Relaxed structures: Cu

The amount of Be in Cu was varied, by putting it in place of one Cu atom in cells of 54, 27 and 16 atoms. In each cell the atoms and the lattice relaxed.

Cu (Fm-3m), relaxed in SOGGA (VASP):
{"group": "Fm-3m", "cell": {"a": 3.554}, "sites": [["Cu", "4a", 0, 0, 0]]}

Cu (Fm-3m), relaxed in rSCAN (VASP):
{"group": "Fm-3m", "cell": {"a": 3.581}, "sites": [["Cu", "4a", 0, 0, 0]]}

Be substituting for Cu in Cu (Fm-3m), 1.85% Be, relaxed in r2SCAN (our DFT code):
{"group": "P4/mmm", "cell": {"a": 7.561, "c": 10.753}, "sites": [["Be", "1a", 0, 0, 0], ["Cu", "1d", 0.5, 0.5, 0.5], ["Cu", "2g", 0, 0, 0.3333], ["Cu", "2h", 0.5, 0.5, 0.1668], ["Cu", "4j", 0.3337, 0.3337, 0], ["Cu", "4k", 0.1668, 0.1668, 0.5], ["Cu", "4l", 0, 0.3298, 0], ["Cu", "4o", 0.1667, 0.5, 0.5], ["Cu", "8r", 0.1646, 0.1646, 0.1641], ["Cu", "8r", 0.333, 0.333, 0.3326], ["Cu", "8s", 0, 0.333, 0.3327], ["Cu", "8t", 0.1662, 0.5, 0.1661]]}

Be substituting for Cu in Cu (Fm-3m), 1.85% Be, relaxed in PBEsol (our DFT code):
{"group": "P4/mmm", "cell": {"a": 7.533, "c": 10.717}, "sites": [["Be", "1a", 0, 0, 0], ["Cu", "1d", 0.5, 0.5, 0.5], ["Cu", "2g", 0, 0, 0.3333], ["Cu", "2h", 0.5, 0.5, 0.1667], ["Cu", "4j", 0.3336, 0.3336, 0], ["Cu", "4k", 0.1668, 0.1668, 0.5], ["Cu", "4l", 0, 0.3298, 0], ["Cu", "4o", 0.1667, 0.5, 0.5], ["Cu", "8r", 0.1646, 0.1646, 0.1642], ["Cu", "8r", 0.333, 0.333, 0.3327], ["Cu", "8s", 0, 0.333, 0.3327], ["Cu", "8t", 0.1662, 0.5, 0.1661]]}

Be substituting for Cu in Cu (Fm-3m), 1.85% Be, relaxed in SOGGA (VASP):
{"group": "P4/mmm", "cell": {"a": 7.516, "c": 10.682}, "sites": [["Be", "1a", 0, 0, 0], ["Cu", "1d", 0.5, 0.5, 0.5], ["Cu", "2g", 0, 0, 0.3333], ["Cu", "2h", 0.5, 0.5, 0.1667], ["Cu", "4j", 0.3336, 0.3336, 0], ["Cu", "4k", 0.1668, 0.1668, 0.5], ["Cu", "4l", 0, 0.33, 0], ["Cu", "4o", 0.1667, 0.5, 0.5], ["Cu", "8r", 0.1647, 0.1647, 0.1643], ["Cu", "8r", 0.333, 0.333, 0.3327], ["Cu", "8s", 0, 0.333, 0.3327], ["Cu", "8t", 0.1662, 0.5, 0.1661]]}

Be substituting for Cu in Cu (Fm-3m), 3.7% Be, relaxed in r2SCAN (our DFT code):
{"group": "Fm-3m", "cell": {"a": 10.696}, "sites": [["Be", "4a", 0, 0, 0], ["Cu", "24e", 0, 0, 0.3333], ["Cu", "32f", 0.1668, 0.1668, 0.3332], ["Cu", "48h", 0, 0.1648, 0.1648]]}

Be substituting for Cu in Cu (Fm-3m), 3.7% Be, relaxed in PBEsol (our DFT code):
{"group": "Fm-3m", "cell": {"a": 10.658}, "sites": [["Be", "4a", 0, 0, 0], ["Cu", "24e", 0, 0, 0.3333], ["Cu", "32f", 0.1668, 0.1668, 0.3332], ["Cu", "48h", 0, 0.1648, 0.1648]]}

Be substituting for Cu in Cu (Fm-3m), 3.7% Be, relaxed in SOGGA (VASP):
{"group": "Fm-3m", "cell": {"a": 10.63}, "sites": [["Be", "4a", 0, 0, 0], ["Cu", "24e", 0, 0, 0.3333], ["Cu", "32f", 0.1668, 0.1668, 0.3332], ["Cu", "48h", 0, 0.1649, 0.1649]]}

Be substituting for Cu in Cu (Fm-3m), 6.25% Be, relaxed in r2SCAN (our DFT code):
{"group": "Im-3m", "cell": {"a": 7.116}, "sites": [["Be", "2a", 0, 0, 0], ["Cu", "6b", 0, 0, 0.5], ["Cu", "24h", 0, 0.2472, 0.2472]]}

Be substituting for Cu in Cu (Fm-3m), 6.25% Be, relaxed in PBEsol (our DFT code):
{"group": "Im-3m", "cell": {"a": 7.091}, "sites": [["Be", "2a", 0, 0, 0], ["Cu", "6b", 0, 0, 0.5], ["Cu", "24h", 0, 0.2473, 0.2473]]}

Be substituting for Cu in Cu (Fm-3m), 6.25% Be, relaxed in LDA (GPAW):
{"group": "Im-3m", "cell": {"a": 7.022}, "sites": [["Be", "2a", 0, 0, 0], ["Cu", "6b", 0, 0, 0.5], ["Cu", "24h", 0, 0.2473, 0.2473]]}

Be substituting for Cu in Cu (Fm-3m), 6.25% Be, relaxed in SOGGA (VASP):
{"group": "Im-3m", "cell": {"a": 7.073}, "sites": [["Be", "2a", 0, 0, 0], ["Cu", "6b", 0, 0, 0.5], ["Cu", "24h", 0, 0.2474, 0.2474]]}

Be substituting for Cu in Cu (Fm-3m), 6.25% Be, relaxed in rSCAN (VASP):
{"group": "Im-3m", "cell": {"a": 7.125}, "sites": [["Be", "2a", 0, 0, 0], ["Cu", "6b", 0, 0, 0.5], ["Cu", "24h", 0, 0.2471, 0.2471]]}

Be substituting for Cu in Cu (Fm-3m), 6.25% Be, relaxed in HSE06 (our DFT code):
{"group": "Im-3m", "cell": {"a": 7.217}, "sites": [["Be", "2a", 0, 0, 0], ["Cu", "6b", 0, 0, 0.5], ["Cu", "24h", 0, 0.2468, 0.2468]]}
